Relaxed structures: CoAgAl2

Films of CoAgAl2 with (110) faces were cut to different thicknesses. Each has the bulk's composition, and bare surfaces. Indices refer to the conventional cell of the ordered crystal (P4/mmm). The in-plane lattice was held at the bulk's, and all atoms relaxed.

CoAgAl2 (P4/mmm), spin-polarized, relaxed in PBE (VASP):
{"group": "P4/mmm", "cell": {"a": 2.881, "c": 6.817}, "sites": [["Ag", "1a", 0, 0, 0], ["Al", "2h", 0.5, 0.5, 0.2943], ["Co", "1b", 0, 0, 0.5]]}

The (110) surface of CoAgAl2 (P4/mmm), 4.1 Å film, spin-polarized, relaxed in PBE (VASP):
8
Lattice="6.8162 0 0 0 4.0747 0 0 0 15.0378" pbc="T T F"
Ag 0 2.037 6.414
Al 1.987 0 6.531
Al 4.829 0 6.531
Co 3.408 2.037 6.535
Co 3.408 0 8.503
Al 1.987 2.037 8.507
Al 4.829 2.037 8.507
Ag 0 0 8.624

The (110) surface of CoAgAl2 (P4/mmm), 6.1 Å film, spin-polarized, relaxed in PBE (VASP):
12
Lattice="6.8162 0 0 0 4.0747 0 0 0 17.0755" pbc="T T F"
Ag 0 2.037 6.394
Al 2.004 0 6.468
Al 4.812 0 6.468
Co 3.408 2.037 6.589
Ag 0 0 8.538
Co 3.408 0 8.538
Al 1.99 2.037 8.538
Al 4.826 2.037 8.538
Co 3.408 2.037 10.487
Al 2.004 0 10.607
Al 4.812 0 10.607
Ag 0 2.037 10.681

The (110) surface of CoAgAl2 (P4/mmm), 8.2 Å film, spin-polarized, relaxed in PBE (VASP):
16
Lattice="6.8162 0 0 0 4.0747 0 0 0 19.1133" pbc="T T F"
Al 2.055 0 6.427
Al 4.762 0 6.427
Ag 0 2.037 6.409
Co 3.408 2.037 6.639
Ag 0 0 8.519
Al 1.993 2.037 8.52
Al 4.823 2.037 8.52
Co 3.408 0 8.596
Co 3.408 2.037 10.517
Al 1.993 0 10.594
Al 4.823 0 10.594
Ag 0 2.037 10.594
Co 3.408 0 12.474
Ag 0 0 12.704
Al 2.055 2.037 12.686
Al 4.762 2.037 12.686
